Relaxed structures: InYAl2N4

One point defect at a time was put into InYAl2N4: In vacancy; Al interstitial; F interstitial. The perfect cell has 32 atoms. Its lattice was held, and the atoms relaxed.

A neutral In vacancy in InYAl2N4 (P3m1), 32-atom cell, spin-polarized, relaxed in PBE (Quantum ESPRESSO):
{"group": "P3m1", "cell": {"a": 6.791, "c": 11.075}, "sites": [["Al", "1b", "1/3", "2/3", 0.0064], ["Al", "1b", "1/3", "2/3", 0.4982], ["Al", "3d", 0.3338, 0.1669, 0.008], ["Al", "3d", 0.3359, 0.1679, 0.4965], ["In", "3d", 0.0051, 0.5026, 0.2531], ["N", "1a", 0, 0, 0.4673], ["N", "1a", 0, 0, 0.9604], ["N", "1b", "1/3", "2/3", 0.1769], ["N", "1b", "1/3", "2/3", 0.6669], ["N", "3d", 0.0003, 0.5002, 0.4526], ["N", "3d", 0.002, 0.501, 0.9547], ["N", "3d", 0.3309, 0.1655, 0.6663], ["N", "3d", 0.3511, 0.1756, 0.1769], ["Y", "1a", 0, 0, 0.7496], ["Y", "3d", 0.0003, 0.5001, 0.7462]]}

A neutral Al interstitial in InYAl2N4 (P3m1), 32-atom cell, relaxed in PBE (Quantum ESPRESSO):
{"group": "P3m1", "cell": {"a": 6.791, "c": 11.075}, "sites": [["Al", "1a", 0, 0, 0.9034], ["Al", "1c", "2/3", "1/3", 0.4871], ["Al", "1c", "2/3", "1/3", 0.9964], ["Al", "3d", 0.1677, 0.3354, 0.4922], ["Al", "3d", 0.1792, 0.3584, 0.0234], ["In", "1b", "1/3", "2/3", 0.262], ["In", "3d", 0.3385, 0.1693, 0.2501], ["N", "1b", "1/3", "2/3", 0.4522], ["N", "1b", "1/3", "2/3", 0.9646], ["N", "1c", "2/3", "1/3", 0.1676], ["N", "1c", "2/3", "1/3", 0.6499], ["N", "3d", 0.1692, 0.3383, 0.1873], ["N", "3d", 0.1713, 0.3425, 0.6588], ["N", "3d", 0.3086, 0.1543, 0.9662], ["N", "3d", 0.3323, 0.1662, 0.4467], ["Y", "1b", "1/3", "2/3", 0.7449], ["Y", "3d", 0.3371, 0.1686, 0.7302]]}

A neutral F interstitial in InYAl2N4 (P3m1), 32-atom cell, relaxed in PBE (Quantum ESPRESSO):
{"group": "P3m1", "cell": {"a": 6.791, "c": 11.075}, "sites": [["Al", "1c", "2/3", "1/3", 0.0141], ["Al", "1c", "2/3", "1/3", 0.4969], ["Al", "3d", 0.1655, 0.3311, 0.0086], ["Al", "3d", 0.167, 0.3341, 0.4958], ["F", "1a", 0, 0, 0.8343], ["In", "1b", "1/3", "2/3", 0.2502], ["In", "3d", 0.3321, 0.1661, 0.2527], ["N", "1b", "1/3", "2/3", 0.4477], ["N", "1b", "1/3", "2/3", 0.9594], ["N", "1c", "2/3", "1/3", 0.1859], ["N", "1c", "2/3", "1/3", 0.6636], ["N", "3d", 0.1665, 0.3329, 0.1796], ["N", "3d", 0.1694, 0.3389, 0.6628], ["N", "3d", 0.3324, 0.1662, 0.4504], ["N", "3d", 0.3461, 0.1731, 0.9672], ["Y", "1b", "1/3", "2/3", 0.7469], ["Y", "3d", 0.3315, 0.1658, 0.7475]]}
